Relaxed structures: TiRuFeGe

In TiRuFeGe, a fraction x of the Ti atoms was replaced by Hf. Every composition used one cell of 12 atoms with 3 of these sites, and the atoms and the lattice relaxed.

TiRuFeGe (F-43m), relaxed in vdW-DF2 (VASP):
{"group": "F-43m", "cell": {"a": 6.082}, "sites": [["Fe", "4c", 0.25, 0.25, 0.25], ["Ge", "4b", 0, 0, 0.5], ["Ru", "4d", 0.25, 0.25, 0.75], ["Ti", "4a", 0, 0, 0]]}

HfTi2Ru3Fe3Ge3 (Imm2), relaxed in PBEsol (our DFT code):
{"group": "Imm2", "cell": {"a": 4.202, "b": 12.606, "c": 5.949}, "sites": [["Fe", "2b", 0, 0.5, 0.7584], ["Fe", "4d", 0, 0.1694, 0.746], ["Ge", "2a", 0, 0, 0.498], ["Ge", "4d", 0, 0.3331, 0.5012], ["Hf", "2a", 0, 0, 0], ["Ru", "2b", 0, 0.5, 0.2402], ["Ru", "4d", 0, 0.1697, 0.2546], ["Ti", "4d", 0, 0.3324, 0.9999]]}

HfTi2Ru3Fe3Ge3 (Imm2), relaxed in vdW-DF2 (VASP):
{"group": "Imm2", "cell": {"a": 4.348, "b": 13.043, "c": 6.156}, "sites": [["Fe", "2b", 0, 0.5, 0.7586], ["Fe", "4d", 0, 0.1695, 0.7458], ["Ge", "2a", 0, 0, 0.4978], ["Ge", "4d", 0, 0.333, 0.5014], ["Hf", "2a", 0, 0, 0.9998], ["Ru", "2b", 0, 0.5, 0.24], ["Ru", "4d", 0, 0.1697, 0.2546], ["Ti", "4d", 0, 0.3324, 0]]}

HfTi2Ru3Fe3Ge3 (Imm2), relaxed in r2SCAN+rVV10 (our DFT code):
{"group": "Imm2", "cell": {"a": 4.209, "b": 12.627, "c": 5.959}, "sites": [["Fe", "2b", 0, 0.5, 0.2421], ["Fe", "4d", 0, 0.1692, 0.2538], ["Ge", "2a", 0, 0, 0.5018], ["Ge", "4d", 0, 0.333, 0.4989], ["Hf", "2a", 0, 0, 0], ["Ru", "2b", 0, 0.5, 0.7595], ["Ru", "4d", 0, 0.1696, 0.7456], ["Ti", "4d", 0, 0.3325, 0]]}

HfTi2Ru3Fe3Ge3 (Imm2), relaxed in HSE06 (our DFT code):
{"group": "Imm2", "cell": {"a": 4.212, "b": 12.636, "c": 5.965}, "sites": [["Fe", "2b", 0, 0.5, 0.2422], ["Fe", "4d", 0, 0.1691, 0.2538], ["Ge", "2a", 0, 0, 0.5014], ["Ge", "4d", 0, 0.3326, 0.4991], ["Hf", "2a", 0, 0, 0.0001], ["Ru", "2b", 0, 0.5, 0.7598], ["Ru", "4d", 0, 0.1696, 0.7455], ["Ti", "4d", 0, 0.3326, 0.9999]]}

Hf2TiRu3Fe3Ge3 (Imm2), relaxed in PBEsol (our DFT code):
{"group": "Imm2", "cell": {"a": 4.245, "b": 12.738, "c": 6.011}, "sites": [["Fe", "2b", 0, 0.5, 0.2587], ["Fe", "4d", 0, 0.1636, 0.2453], ["Ge", "2a", 0, 0, 0.4975], ["Ge", "4d", 0, 0.334, 0.501], ["Hf", "4d", 0, 0.3341, 0], ["Ru", "2b", 0, 0.5, 0.7406], ["Ru", "4d", 0, 0.1633, 0.7552], ["Ti", "2a", 0, 0, 0.0002]]}

Hf2TiRu3Fe3Ge3 (Imm2), relaxed in vdW-DF2 (VASP):
{"group": "Imm2", "cell": {"a": 4.394, "b": 13.186, "c": 6.222}, "sites": [["Fe", "2b", 0, 0.5, 0.2589], ["Fe", "4d", 0, 0.1634, 0.2452], ["Ge", "2a", 0, 0, 0.4972], ["Ge", "4d", 0, 0.3342, 0.5011], ["Hf", "4d", 0, 0.334, 0], ["Ru", "2b", 0, 0.5, 0.7406], ["Ru", "4d", 0, 0.1632, 0.7553], ["Ti", "2a", 0, 0, 0.0001]]}

Hf2TiRu3Fe3Ge3 (Imm2), relaxed in HSE06 (our DFT code):
{"group": "Imm2", "cell": {"a": 4.259, "b": 12.777, "c": 6.031}, "sites": [["Fe", "2a", 0, 0, 0.742], ["Fe", "4d", 0, 0.3361, 0.7543], ["Ge", "2b", 0, 0.5, 0.5017], ["Ge", "4d", 0, 0.1655, 0.4994], ["Hf", "4d", 0, 0.1661, 0], ["Ru", "2a", 0, 0, 0.2594], ["Ru", "4d", 0, 0.3367, 0.2447], ["Ti", "2b", 0, 0.5, 0.0001]]}

HfRuFeGe (started in F-43m), relaxed in vdW-DF2 (VASP):
{"group": "Imm2", "cell": {"a": 4.441, "b": 4.443, "c": 6.281}, "sites": [["Fe", "2b", 0, 0.5, 0.7501], ["Ge", "2a", 0, 0, 0.5], ["Hf", "2a", 0, 0, 0], ["Ru", "2b", 0, 0.5, 0.25]]}

HfRuFeGe (started in F-43m), relaxed in HSE06 (our DFT code):
{"group": "Imm2", "cell": {"a": 4.305, "b": 4.306, "c": 6.091}, "sites": [["Fe", "2b", 0, 0.5, 0.75], ["Ge", "2a", 0, 0, 0.5], ["Hf", "2a", 0, 0, 0], ["Ru", "2b", 0, 0.5, 0.25]]}
